Relaxed structures: LaZrNi4Ga2

In LaZrNi4Ga2, every La atom was replaced by Sc or Y. Each began in the structure of LaZrNi4Ga2, and the atoms and the lattice relaxed within its symmetry.

LaZrNi4Ga2 (P-6m2), relaxed in vdW-DF3-opt2 (Quantum ESPRESSO):
{"group": "P-6m2", "cell": {"a": 4.127, "c": 8.683}, "sites": [["Ga", "2h", "1/3", "2/3", 0.276], ["La", "1e", "2/3", "1/3", 0], ["Ni", "2g", 0, 0, 0.2047], ["Ni", "2i", "2/3", "1/3", 0.3468], ["Zr", "1b", 0, 0, 0.5]]}

LaZrNi4Ga2 (P-6m2), relaxed in LDA (VASP):
{"group": "P-6m2", "cell": {"a": 4.066, "c": 8.541}, "sites": [["Ga", "2h", "1/3", "2/3", 0.277], ["La", "1e", "2/3", "1/3", 0], ["Ni", "2g", 0, 0, 0.2038], ["Ni", "2i", "2/3", "1/3", 0.3447], ["Zr", "1b", 0, 0, 0.5]]}

LaZrNi4Ga2 (P-6m2), relaxed in AM05 (SIESTA):
{"group": "P-6m2", "cell": {"a": 4.127, "c": 8.548}, "sites": [["Ga", "2h", "1/3", "2/3", 0.2773], ["La", "1e", "2/3", "1/3", 0], ["Ni", "2g", 0, 0, 0.2025], ["Ni", "2i", "2/3", "1/3", 0.3446], ["Zr", "1b", 0, 0, 0.5]]}

ScZrNi4Ga2 (P-6m2), relaxed in PBEsol (our DFT code):
{"group": "P-6m2", "cell": {"a": 4.042, "c": 7.962}, "sites": [["Ga", "2h", "1/3", "2/3", 0.2455], ["Ni", "2g", 0, 0, 0.1682], ["Ni", "2i", "2/3", "1/3", 0.3353], ["Sc", "1e", "2/3", "1/3", 0], ["Zr", "1b", 0, 0, 0.5]]}

ScZrNi4Ga2 (P-6m2), relaxed in LDA (VASP):
{"group": "P-6m2", "cell": {"a": 4.001, "c": 7.888}, "sites": [["Ga", "2h", "1/3", "2/3", 0.245], ["Ni", "2g", 0, 0, 0.1675], ["Ni", "2i", "2/3", "1/3", 0.335], ["Sc", "1e", "2/3", "1/3", 0], ["Zr", "1b", 0, 0, 0.5]]}

ScZrNi4Ga2 (P-6m2), relaxed in r2SCAN+rVV10 (our DFT code):
{"group": "P-6m2", "cell": {"a": 4.04, "c": 8.019}, "sites": [["Ga", "2h", "1/3", "2/3", 0.2448], ["Ni", "2g", 0, 0, 0.1692], ["Ni", "2i", "2/3", "1/3", 0.335], ["Sc", "1e", "2/3", "1/3", 0], ["Zr", "1b", 0, 0, 0.5]]}

ScZrNi4Ga2 (P-6m2), relaxed in HSE06 (our DFT code):
{"group": "P-6m2", "cell": {"a": 4.06, "c": 8.05}, "sites": [["Ga", "2h", "1/3", "2/3", 0.2456], ["Ni", "2g", 0, 0, 0.1713], ["Ni", "2i", "2/3", "1/3", 0.335], ["Sc", "1e", "2/3", "1/3", 0], ["Zr", "1b", 0, 0, 0.5]]}

YZrNi4Ga2 (P-6m2), relaxed in PBEsol (our DFT code):
{"group": "P-6m2", "cell": {"a": 4.073, "c": 8.325}, "sites": [["Ga", "2h", "1/3", "2/3", 0.2608], ["Ni", "2g", 0, 0, 0.1884], ["Ni", "2i", "2/3", "1/3", 0.3416], ["Y", "1e", "2/3", "1/3", 0], ["Zr", "1b", 0, 0, 0.5]]}

YZrNi4Ga2 (P-6m2), relaxed in vdW-DF3-opt2 (Quantum ESPRESSO):
{"group": "P-6m2", "cell": {"a": 4.091, "c": 8.353}, "sites": [["Ga", "2h", "1/3", "2/3", 0.2598], ["Ni", "2g", 0, 0, 0.1864], ["Ni", "2i", "2/3", "1/3", 0.3428], ["Y", "1e", "2/3", "1/3", 0], ["Zr", "1b", 0, 0, 0.5]]}

YZrNi4Ga2 (P-6m2), relaxed in LDA (VASP):
{"group": "P-6m2", "cell": {"a": 4.033, "c": 8.238}, "sites": [["Ga", "2h", "1/3", "2/3", 0.2605], ["Ni", "2g", 0, 0, 0.1873], ["Ni", "2i", "2/3", "1/3", 0.3413], ["Y", "1e", "2/3", "1/3", 0], ["Zr", "1b", 0, 0, 0.5]]}

YZrNi4Ga2 (P-6m2), relaxed in r2SCAN+rVV10 (our DFT code):
{"group": "P-6m2", "cell": {"a": 4.073, "c": 8.401}, "sites": [["Ga", "2h", "1/3", "2/3", 0.26], ["Ni", "2g", 0, 0, 0.1904], ["Ni", "2i", "2/3", "1/3", 0.3416], ["Y", "1e", "2/3", "1/3", 0], ["Zr", "1b", 0, 0, 0.5]]}

YZrNi4Ga2 (P-6m2), relaxed in HSE06 (our DFT code):
{"group": "P-6m2", "cell": {"a": 4.101, "c": 8.385}, "sites": [["Ga", "2h", "1/3", "2/3", 0.262], ["Ni", "2g", 0, 0, 0.1908], ["Ni", "2i", "2/3", "1/3", 0.3406], ["Y", "1e", "2/3", "1/3", 0], ["Zr", "1b", 0, 0, 0.5]]}

YZrNi4Ga2 (P-6m2), relaxed in AM05 (SIESTA):
{"group": "P-6m2", "cell": {"a": 4.088, "c": 8.258}, "sites": [["Ga", "2h", "1/3", "2/3", 0.2603], ["Ni", "2g", 0, 0, 0.186], ["Ni", "2i", "2/3", "1/3", 0.3416], ["Y", "1e", "2/3", "1/3", 0], ["Zr", "1b", 0, 0, 0.5]]}

ScZrNi4Ga2 (P-6m2), held on the lattice of LaZrNi4Ga2, relaxed in r2SCAN (our DFT code):
{"group": "P-6m2", "cell": {"a": 4.123, "c": 8.777}, "sites": [["Ga", "2h", "1/3", "2/3", 0.2496], ["Ni", "2g", 0, 0, 0.1831], ["Ni", "2i", "2/3", "1/3", 0.3364], ["Sc", "1e", "2/3", "1/3", 0], ["Zr", "1b", 0, 0, 0.5]]}

ScZrNi4Ga2 (P-6m2), held on the lattice of LaZrNi4Ga2, relaxed in PBEsol (our DFT code):
{"group": "P-6m2", "cell": {"a": 4.108, "c": 8.618}, "sites": [["Ga", "2h", "1/3", "2/3", 0.2498], ["Ni", "2g", 0, 0, 0.1797], ["Ni", "2i", "2/3", "1/3", 0.3366], ["Sc", "1e", "2/3", "1/3", 0], ["Zr", "1b", 0, 0, 0.5]]}

ScZrNi4Ga2 (P-6m2), held on the lattice of LaZrNi4Ga2, relaxed in LDA (VASP):
{"group": "P-6m2", "cell": {"a": 4.066, "c": 8.542}, "sites": [["Ga", "2h", "1/3", "2/3", 0.249], ["Ni", "2g", 0, 0, 0.1785], ["Ni", "2i", "2/3", "1/3", 0.3363], ["Sc", "1e", "2/3", "1/3", 0], ["Zr", "1b", 0, 0, 0.5]]}

ScZrNi4Ga2 (P-6m2), held on the lattice of LaZrNi4Ga2, relaxed in r2SCAN+rVV10 (our DFT code):
{"group": "P-6m2", "cell": {"a": 4.111, "c": 8.72}, "sites": [["Ga", "2h", "1/3", "2/3", 0.2493], ["Ni", "2g", 0, 0, 0.1814], ["Ni", "2i", "2/3", "1/3", 0.3363], ["Sc", "1e", "2/3", "1/3", 0], ["Zr", "1b", 0, 0, 0.5]]}

ScZrNi4Ga2 (P-6m2), held on the lattice of LaZrNi4Ga2, relaxed in HSE06 (our DFT code):
{"group": "P-6m2", "cell": {"a": 4.153, "c": 8.617}, "sites": [["Ga", "2h", "1/3", "2/3", 0.2496], ["Ni", "2g", 0, 0, 0.181], ["Ni", "2i", "2/3", "1/3", 0.3368], ["Sc", "1e", "2/3", "1/3", 0], ["Zr", "1b", 0, 0, 0.5]]}
